Relaxed structures: In2CS

In In2CS, a fraction x of the C atoms was replaced by Si. Every composition used one cell of 8 atoms with 2 of these sites, and the atoms and the lattice relaxed.

In2CS (P-4m2), relaxed in HSE06 (our DFT code):
{"group": "P-4m2", "cell": {"a": 3.818, "c": 5.66}, "sites": [["C", "1a", 0, 0, 0], ["In", "2g", 0, 0.5, 0.8071], ["S", "1c", 0.5, 0.5, 0.5]]}

In2CS (P-4m2), relaxed in PBEsol+D3 (GPAW):
{"group": "P-4m2", "cell": {"a": 3.783, "c": 5.589}, "sites": [["C", "1a", 0, 0, 0], ["In", "2g", 0, 0.5, 0.8073], ["S", "1c", 0.5, 0.5, 0.5]]}

In2CS (P-4m2), relaxed in MS1 (VASP):
{"group": "P-4m2", "cell": {"a": 3.844, "c": 5.688}, "sites": [["C", "1a", 0, 0, 0], ["In", "2g", 0, 0.5, 0.8068], ["S", "1c", 0.5, 0.5, 0.5]]}

In2CS (P-4m2), relaxed in PBE0+SOC (our DFT code):
{"group": "P-4m2", "cell": {"a": 3.814, "c": 5.655}, "sites": [["C", "1a", 0, 0, 0], ["In", "2g", 0, 0.5, 0.8071], ["S", "1c", 0.5, 0.5, 0.5]]}

In2CS (P-4m2), relaxed in LDA (SIESTA):
{"group": "P-4m2", "cell": {"a": 3.794, "c": 5.605}, "sites": [["C", "1a", 0, 0, 0], ["In", "2g", 0, 0.5, 0.8077], ["S", "1c", 0.5, 0.5, 0.5]]}

In4SiCS2 (I-42m), relaxed in PBEsol (our DFT code):
{"group": "I-42m", "cell": {"a": 5.788, "c": 11.186}, "sites": [["C", "2b", 0, 0, 0.5], ["In", "8i", 0.2244, 0.2244, 0.6053], ["S", "4d", 0, 0.5, 0.25], ["Si", "2a", 0, 0, 0]]}

In4SiCS2 (I-42m), relaxed in r2SCAN (our DFT code):
{"group": "I-42m", "cell": {"a": 5.81, "c": 11.281}, "sites": [["C", "2b", 0, 0, 0.5], ["In", "8i", 0.2248, 0.2248, 0.605], ["S", "4d", 0, 0.5, 0.25], ["Si", "2a", 0, 0, 0]]}

In4SiCS2 (I-42m), relaxed in PBEsol+D3 (GPAW):
{"group": "I-42m", "cell": {"a": 5.76, "c": 11.039}, "sites": [["C", "2b", 0, 0, 0.5], ["In", "8i", 0.2244, 0.2244, 0.6052], ["S", "4d", 0, 0.5, 0.25], ["Si", "2a", 0, 0, 0]]}

In4SiCS2 (I-42m), relaxed in MS1 (VASP):
{"group": "I-42m", "cell": {"a": 5.836, "c": 11.321}, "sites": [["C", "2b", 0, 0, 0.5], ["In", "8i", 0.2247, 0.2247, 0.6051], ["S", "4d", 0, 0.5, 0.25], ["Si", "2a", 0, 0, 0]]}

In4SiCS2 (I-42m), relaxed in PBE0+SOC (our DFT code):
{"group": "I-42m", "cell": {"a": 5.793, "c": 11.269}, "sites": [["C", "2b", 0, 0, 0.5], ["In", "8i", 0.2244, 0.2244, 0.6052], ["S", "4d", 0, 0.5, 0.25], ["Si", "2a", 0, 0, 0]]}

In4SiCS2 (I-42m), relaxed in LDA (SIESTA):
{"group": "I-42m", "cell": {"a": 5.761, "c": 11.148}, "sites": [["C", "2b", 0, 0, 0.5], ["In", "8i", 0.2246, 0.2246, 0.6049], ["S", "4d", 0, 0.5, 0.25], ["Si", "2a", 0, 0, 0]]}

In2SiS (P-4m2), relaxed in HSE06 (our DFT code):
{"group": "P-4m2", "cell": {"a": 4.371, "c": 5.695}, "sites": [["In", "2g", 0, 0.5, 0.7679], ["S", "1c", 0.5, 0.5, 0.5], ["Si", "1a", 0, 0, 0]]}

In2SiS (P-4m2), relaxed in PBEsol (our DFT code):
{"group": "P-4m2", "cell": {"a": 4.362, "c": 5.626}, "sites": [["In", "2g", 0, 0.5, 0.7675], ["S", "1c", 0.5, 0.5, 0.5], ["Si", "1a", 0, 0, 0]]}

In2SiS (P-4m2), relaxed in r2SCAN (our DFT code):
{"group": "P-4m2", "cell": {"a": 4.378, "c": 5.674}, "sites": [["In", "2g", 0, 0.5, 0.7686], ["S", "1c", 0.5, 0.5, 0.5], ["Si", "1a", 0, 0, 0]]}

In2SiS (P-4m2), relaxed in MS1 (VASP):
{"group": "P-4m2", "cell": {"a": 4.39, "c": 5.724}, "sites": [["In", "2g", 0, 0.5, 0.7684], ["S", "1c", 0.5, 0.5, 0.5], ["Si", "1a", 0, 0, 0]]}

In2SiS (P-4m2), relaxed in PBE0+SOC (our DFT code):
{"group": "P-4m2", "cell": {"a": 4.364, "c": 5.692}, "sites": [["In", "2g", 0, 0.5, 0.7678], ["S", "1c", 0.5, 0.5, 0.5], ["Si", "1a", 0, 0, 0]]}

In2SiS (P-4m2), relaxed in LDA (SIESTA):
{"group": "P-4m2", "cell": {"a": 4.338, "c": 5.616}, "sites": [["In", "2g", 0, 0.5, 0.7684], ["S", "1c", 0.5, 0.5, 0.5], ["Si", "1a", 0, 0, 0]]}
